Computed properties of CsRb2Ga9 (I-4m2)

CsRb2Ga9 was modelled from RbGa3 (I-4m2) by replacing 33.3% of the Rb by Cs in an ordered pattern.

Method
GPAW relaxed the cell in PBE, with GPAW's PBE PAW data sets, plane waves to 400 eV, Gaussian smearing of 0.02 eV. That geometry also served for the hybrid HSE06@PBE (GPAW) and rSCAN (GPAW). A copy was also relaxed with the machine-learned potential PET-OMat-S.

Computing times, on virtual CPUs of a shared server
Method | k-points | One run
PBE (GPAW) | 5×5×5 | 3 min on 2 CPUs
rSCAN (GPAW) | 5×5×5 | 5 min on 4 CPUs
HSE06@PBE (GPAW) | 3×3×3 | 3.8 min on 2 CPUs
PET-OMat-S | n/a | under 1 s on 1 CPU
One run is the wall time to compute the 12-atom cell from scratch, at fixed geometry with those k-points, plus any analysis of its bands, orbitals and charges, which differs between methods.

The HSE06@PBE k-mesh misses a band edge, which was reached by a step of 0.10 eV along the PBE bands. A review of the runs doubts the band gap, as the k-points may have missed a band edge, or a crossing of bands.

Structure
data_CsRb2Ga9
_symmetry_space_group_name_H-M 'I-4m2'
_symmetry_Int_Tables_number 119
_cell_length_a 6.436
_cell_length_b 6.436
_cell_length_c 15.451
_cell_angle_alpha 90
_cell_angle_beta 90
_cell_angle_gamma 90
loop_
_atom_site_label
_atom_site_fract_x
_atom_site_fract_y
_atom_site_fract_z
Ga1 0 0 0.5
Ga2 0 0.2074 0.224
Ga3 0 0.3047 0.3898
Cs1 0 0 0
Rb1 0.5 0 0.1283

Properties
Property | Method and value
Band gap (eV) | PBE gives 0.15, HSE06@PBE gives 0.41, rSCAN gives 0.32
Formation energy (eV/atom) | PBE gives −0.156, PET-OMat-S gives −0.156
Volume per atom (Å³) | PBE gives 26.67, PET-OMat-S gives 26.40
Bulk modulus (GPa) | PET-OMat-S gives 29

Stability
At 0 K, PET-OMat-S finds no imaginary vibration in a supercell of 24 atoms.